Relaxed structures: InBi

Films of InBi with (100) faces were cut to different thicknesses. Each has the bulk's composition, and bare surfaces. The in-plane lattice was held at the bulk's, and all atoms relaxed.

The (100) surface of InBi (P4/nmm), 5.0 Å film, relaxed in PBE (VASP):
4
Lattice="4.961 0 0 0 5.085 0 0 0 15.4833" pbc="T T F"
In 2.481 0.071 6.326
Bi 0 2.832 6.752
Bi 2.481 2.253 8.731
In 0 5.014 9.157

The (100) surface of InBi (P4/nmm), 19.9 Å film, relaxed in PBE (VASP):
16
Lattice="4.961 0 0 0 5.085 0 0 0 30.3832" pbc="T T F"
Bi 0 3.113 6.59
In 2.481 4.896 6.617
Bi 2.481 1.972 8.872
In 0 5.049 9.027
In 2.481 5.053 11.443
Bi 0 3.063 11.479
Bi 2.481 1.947 13.92
In 0 5.057 13.937
In 2.481 0.028 16.446
Bi 0 3.138 16.464
In 0 0.032 18.941
Bi 2.481 2.022 18.905
In 2.481 0.036 21.356
Bi 0 3.113 21.511
In 0 0.189 23.766
Bi 2.481 1.972 23.794
